Tetragonal Sc4RuCo from first principles

The starting structure is a calculated one, made by putting other elements into a structure from the Materials Project or the Crystallography Open Database and relaxing it with the learned potential PET-OMat.

Our DFT code relaxed the cell in r2SCAN, with our DFT code's soft PAW datasets, plane waves to 500 eV, Gaussian smearing of 0.1 eV. A copy was also relaxed with the hybrid HSE06 (our DFT code), PBEsol (our DFT code) and the machine-learned potential PET-OMat-S.

Computing times, on virtual CPUs of a shared AMD EPYC server
Method | k-points | One run
r2SCAN (our DFT code) | 8×8×8 | 93 s on 1 CPU
r2SCAN (VASP) | 8×8×8 | not given
PBEsol (our DFT code) | 8×8×8 | 53 s on 1 CPU
OFR2 (VASP) | 8×8×8 | not given
HSE06 (our DFT code) | 8×8×8 | 1.7 min on 8 CPUs
HISS (our DFT code) | 8×8×8 | 2.2 min on 8 CPUs
PET-OMat-S | n/a | under 1 s on 1 CPU
One run is the wall time to compute the 6-atom cell from scratch, at fixed geometry with those k-points, plus any analysis of its bands, orbitals and charges, which differs between methods.

The properties listed below are for a state with no moment on Co. HSE06 tends to make a metal's bands too wide and its moments too large, so a GGA is often nearer to measurement. The density of states is a broadened average over interpolated bands, and can be 20% or more from the value at the Fermi level itself.

{"space_group": "I422 (No. 97)", "abc_angstrom": [6.311, 6.311, 5.775], "angles": [90, 90, 90], "sites": [["Sc", "8j", 0.3208, 0.1792, 0.25], ["Co", "2a", 0, 0, 0], ["Ru", "2b", 0, 0, 0.5]]}

Method | Formation energy (eV/atom) | Volume per atom (Å³) | Bulk modulus (GPa) | Density of states within 0.4 eV of E_F (states/eV per atom)
r2SCAN | −0.318 | 19.17 | n/a | 0.94
HSE06 | −0.307 | 19.21 | n/a | 0.71
PBEsol | −0.337 | 18.57 | n/a | 1.02
PET-OMat-S | −0.337 | 19.40 | 86 | n/a

It has no band gap in r2SCAN, and the states at the Fermi level are mainly Sc d. It has none in HSE06 or HISS either. SCAN in the program GPAW has no result, as it didn't converge within the allowed steps.

At 0 K, PET-OMat-S finds no imaginary vibration in a supercell of 48 atoms.